Fe4Ir3Ni (I4/mmm)

The starting structure is a calculated one from the Alexandria database (agm005989693).

Structure relaxed by PBEsol in the program VASP. Also run on that structure: r2SCAN (VASP) and SOGGA11 (VASP). Relaxed separately: the machine-learned potential SevenNet-l3i5.

Computing times, on virtual CPUs of a shared Intel Xeon server
Method | k-points | One run
PBEsol (VASP) | 10×10×10 | not given
SOGGA11 (VASP) | 10×10×10 | not given
r2SCAN (VASP) | 10×10×10 | not given
SevenNet-l3i5 | n/a | 1 s on 1 CPU
PBEsol+DMFT (w2dynamics) | 10×10×10 | 12 min on 8 CPUs
One run is the wall time to compute the 8-atom cell from scratch, at fixed geometry with those k-points, plus any analysis of its bands, orbitals and charges, which differs between methods. DMFT's k-points and times are for primitive cells, which can have fewer atoms, and one run covers its bands and all the iterations of its loop.

SOGGA11 is a GGA of the Minnesota family, which keeps the gradient expansion to second order and was otherwise fitted to molecules. The density of states is a broadened average over interpolated bands, and can be 20% or more from the value at the Fermi level itself. Bulk Fe4Ir3Ni was computed with parallel spins. At its relaxed geometry under PBEsol, the lower of two antiparallel starts ends about 55 meV per magnetic atom lower, so the moment, gap and stability given are not the ground state's.

data_Fe4Ir3Ni
_symmetry_space_group_name_H-M 'I4/mmm'
_symmetry_Int_Tables_number 139
_cell_length_a 3.679
_cell_length_b 3.679
_cell_length_c 14.345
_cell_angle_alpha 90
_cell_angle_beta 90
_cell_angle_gamma 90
loop_
_atom_site_label
_atom_site_fract_x
_atom_site_fract_y
_atom_site_fract_z
Fe1 0 0.5 0.1228
Ni1 0 0 0
Ir1 0 0 0.5
Ir2 0 0 0.2496

Property | Method and value
Formation energy (eV/atom) | PBEsol gives −0.015, SevenNet-l3i5 gives −0.016
Spin moment per atom (μB) | PBEsol gives 1.14, r2SCAN gives 1.58, SOGGA11 gives 1.05
Volume per atom (Å³) | PBEsol gives 12.14, SevenNet-l3i5 gives 13.36
Bulk modulus (GPa) | SevenNet-l3i5 gives 154
Density of states at E_F (states/eV per atom) | PBEsol gives 1.17, r2SCAN gives 1.13, SOGGA11 gives 1.32

It has no band gap in PBEsol, and the states at the Fermi level are mainly Fe d and Ir d. Dynamical mean-field theory (PBEsol+DMFT in w2dynamics; U = 6.6 eV and J = 0.82 eV on Fe d; U = 8.5 eV and J = 0.93 eV on Ni d) describes the paramagnet at 600 K. Such results depend on U and J. The paramagnet is a metal whose quasiparticles are damped, so its mass enhancement is rough. It has a mass enhancement of 2.5 and unscreened d moments of up to 1.4 μB.

At 0 K, SevenNet-l3i5 finds it unstable, with imaginary vibration in a supercell of 32 atoms (down to 86i cm⁻¹).